Crystal record: Pt3Al5 (C2/m)

This crystal was derived from Ni3Al5 (C2/m; itself made from Al by substitution) by replacing Ni by Pt.

How was it computed?
r2SCAN: meta-GGA DFT (VASP), gave the structure
PET-OMat-S: machine-learned potential, relaxed for itself
optPBE-vdW: plane-wave DFT (VASP), relaxed for itself

Computing times, on virtual CPUs of a shared Intel Xeon server
Method | k-points | One run
r2SCAN (VASP) | 13×13×13 | 5.8 min on 16 CPUs
optPBE-vdW (VASP) | 13×13×13 | 3 min on 8 CPUs
PET-OMat-S | n/a | under 1 s on 1 CPU
One run is the wall time to compute the 8-atom cell from scratch, at fixed geometry with those k-points, plus any analysis of its bands, orbitals and charges, which differs between methods.

optPBE-vdW is a nonlocal van der Waals functional whose exchange was fitted to molecular dimers. The density of states is a broadened average over interpolated bands, and can be 20% or more from the value at the Fermi level itself.

Where are the atoms?
The crystal is monoclinic (C2/m). Its primitive cell in POSCAR format:
Pt3Al5
1.0
-2.8475 0 0
1.4238 5.7984 -0.0867
1.4238 0.1977 -7.2607
Al Pt
5 3
Direct
0.7687 0.2937 0.2436
0.1205 0.8695 0.3716
0.8795 0.1305 0.6284
0.2313 0.7063 0.7564
0 0 0
0.3936 0.6639 0.1232
0.5 0.5 0.5
0.6064 0.3361 0.8768

What is known of its stability?
At 0 K, PET-OMat-S finds it unstable, with imaginary vibration in a supercell of 64 atoms (down to 33i cm⁻¹).

What does the calculation predict?
Property | r2SCAN | PET-OMat-S | optPBE-vdW
Formation energy (eV/atom) | −0.719 | −0.671 | −0.661
Volume per atom (Å³) | 14.98 | 15.39 | 15.76
Bulk modulus (GPa) | n/a | 115 | n/a
Density of states at E_F (states/eV per atom) | 0.26 | n/a | 0.30

It has no band gap in r2SCAN. The force field EAM disagrees on the bulk modulus, giving 160 GPa.